Relaxed structures: ScZr3O

In ScZr3O, a fraction x of the O atoms was replaced by S. Every composition used one cell of 10 atoms with 2 of these sites, and the atoms and the lattice relaxed.

ScZr3O (Pm-3m), relaxed in PBEsol (VASP):
{"group": "Pm-3m", "cell": {"a": 4.498}, "sites": [["O", "1b", 0.5, 0.5, 0.5], ["Sc", "1a", 0, 0, 0], ["Zr", "3c", 0, 0.5, 0.5]]}

ScZr3O (Pm-3m), relaxed in AM05 (Quantum ESPRESSO):
{"group": "Pm-3m", "cell": {"a": 4.501}, "sites": [["O", "1b", 0.5, 0.5, 0.5], ["Sc", "1a", 0, 0, 0], ["Zr", "3c", 0, 0.5, 0.5]]}

ScZr3O (Pm-3m), relaxed in MS-PBEl (VASP):
{"group": "Pm-3m", "cell": {"a": 4.56}, "sites": [["O", "1b", 0.5, 0.5, 0.5], ["Sc", "1a", 0, 0, 0], ["Zr", "3c", 0, 0.5, 0.5]]}

Sc2Zr6SO (Fm-3m), relaxed in PBEsol (VASP):
{"group": "Fm-3m", "cell": {"a": 9.336}, "sites": [["O", "4b", 0, 0, 0.5], ["S", "4a", 0, 0, 0], ["Sc", "8c", 0.25, 0.25, 0.25], ["Zr", "24e", 0, 0, 0.2643]]}

Sc2Zr6SO (Fm-3m), relaxed in AM05 (Quantum ESPRESSO):
{"group": "Fm-3m", "cell": {"a": 9.337}, "sites": [["O", "4b", 0, 0, 0.5], ["S", "4a", 0, 0, 0], ["Sc", "8c", 0.25, 0.25, 0.25], ["Zr", "24e", 0, 0, 0.2641]]}

Sc2Zr6SO (Fm-3m), relaxed in MS-PBEl (VASP):
{"group": "Fm-3m", "cell": {"a": 9.451}, "sites": [["O", "4b", 0, 0, 0.5], ["S", "4a", 0, 0, 0], ["Sc", "8c", 0.25, 0.25, 0.25], ["Zr", "24e", 0, 0, 0.2644]]}

ScZr3S (Pm-3m), relaxed in r2SCAN (VASP):
{"group": "Pm-3m", "cell": {"a": 4.878}, "sites": [["S", "1b", 0.5, 0.5, 0.5], ["Sc", "1a", 0, 0, 0], ["Zr", "3c", 0, 0.5, 0.5]]}

ScZr3S (Pm-3m), relaxed in PBEsol (VASP):
{"group": "Pm-3m", "cell": {"a": 4.826}, "sites": [["S", "1b", 0.5, 0.5, 0.5], ["Sc", "1a", 0, 0, 0], ["Zr", "3c", 0, 0.5, 0.5]]}

ScZr3S (Pm-3m), relaxed in AM05 (Quantum ESPRESSO):
{"group": "Pm-3m", "cell": {"a": 4.824}, "sites": [["S", "1b", 0.5, 0.5, 0.5], ["Sc", "1a", 0, 0, 0], ["Zr", "3c", 0, 0.5, 0.5]]}

ScZr3S (Pm-3m), relaxed in MS-PBEl (VASP):
{"group": "Pm-3m", "cell": {"a": 4.879}, "sites": [["S", "1b", 0.5, 0.5, 0.5], ["Sc", "1a", 0, 0, 0], ["Zr", "3c", 0, 0.5, 0.5]]}
